Relaxed structures: Ga5AsSb4

Films of Ga5AsSb4 with (100) faces were cut to different thicknesses. Each has the bulk's composition, and bare surfaces. Indices refer to the conventional cell of the ordered crystal (Imm2). On the cubic axes of the simpler crystal in which As and Sb aren't told apart, (100) is of the type {110}. The in-plane lattice was held at the bulk's, and all atoms relaxed.

The (100) surface of Ga5AsSb4 (Imm2), 4.3 Å film, relaxed in PBE (VASP):
20
Lattice="6.1084 0 0 0 21.6539 0 0 0 15.1688" pbc="T T F"
Sb 4.341 8.651 6.107
Sb 4.341 13.003 6.107
Sb 4.36 4.242 6.189
Sb 4.36 17.412 6.189
As 4.347 0 6.485
Ga 3.295 6.459 7.244
Ga 3.202 10.827 7.166
Ga 3.295 15.195 7.244
Ga 3.319 2.068 7.374
Ga 3.319 19.585 7.374
Ga 0.265 8.759 7.795
Ga 0.265 12.895 7.795
Ga 0.24 4.368 7.925
Ga 0.24 17.286 7.925
Ga 0.148 0 8.003
As 1.293 10.827 8.684
Sb 1.306 6.585 8.979
Sb 1.306 15.069 8.979
Sb 1.286 2.176 9.062
Sb 1.286 19.478 9.062

The (100) surface of Ga5AsSb4 (Imm2), 6.5 Å film, relaxed in PBE (VASP):
30
Lattice="6.1084 0 0 0 21.6539 0 0 0 17.3376" pbc="T T F"
Sb 4.642 4.244 6.186
Sb 4.621 8.698 6.239
Sb 4.621 12.956 6.239
Sb 4.642 17.41 6.186
As 4.575 0 6.391
Ga 3.304 2.048 6.923
Ga 3.323 6.453 6.905
Ga 3.323 15.201 6.905
Ga 3.304 19.606 6.923
Ga 3.186 10.827 6.987
Ga 5.666 0 8.669
Sb 1.263 2.121 8.669
Ga 5.789 4.33 8.669
Sb 1.301 6.52 8.669
Ga 5.878 8.786 8.669
As 1.319 10.827 8.669
Ga 5.878 12.867 8.669
Sb 1.301 15.134 8.669
Ga 5.789 17.324 8.669
Sb 1.263 19.533 8.669
Ga 3.304 2.048 10.414
Ga 3.323 6.453 10.433
Ga 3.186 10.827 10.351
Ga 3.323 15.201 10.433
Ga 3.304 19.606 10.414
As 4.575 0 10.946
Sb 4.621 8.698 11.099
Sb 4.621 12.956 11.099
Sb 4.642 4.244 11.152
Sb 4.642 17.41 11.152

The (100) surface of Ga5AsSb4 (Imm2), 8.7 Å film, relaxed in PBE (VASP):
40
Lattice="6.1084 0 0 0 21.6539 0 0 0 19.5065" pbc="T T F"
Sb 4.643 4.227 6.157
Sb 4.586 8.705 6.168
Sb 4.586 12.949 6.168
Sb 4.643 17.427 6.157
As 4.621 0 6.453
Ga 3.395 6.446 6.973
Ga 3.395 15.208 6.973
Ga 3.377 2.041 7.053
Ga 3.225 10.827 7.072
Ga 3.377 19.613 7.053
Ga 5.948 4.333 8.531
Ga 5.985 8.77 8.488
Ga 5.985 12.884 8.488
Ga 5.948 17.321 8.531
Ga 5.799 0 8.665
Sb 1.386 6.532 8.713
As 1.345 10.827 8.701
Sb 1.386 15.122 8.713
Sb 1.362 2.121 8.783
Sb 1.362 19.533 8.783
Sb 4.416 8.706 10.724
Sb 4.416 12.948 10.724
As 4.4 0 10.805
Sb 4.44 4.295 10.793
Ga 2.745 10.827 10.841
Sb 4.44 17.359 10.793
Ga 2.931 2.057 11.018
Ga 2.894 6.494 10.976
Ga 2.894 15.16 10.976
Ga 2.931 19.596 11.018
Ga 0.171 0 12.435
Ga 0.341 4.381 12.534
Ga 0.323 8.786 12.454
Ga 0.323 12.868 12.454
Ga 0.341 17.272 12.534
As 1.567 10.827 13.054
Sb 1.532 2.122 13.339
Sb 1.589 6.6 13.35
Sb 1.589 15.054 13.35
Sb 1.532 19.532 13.339
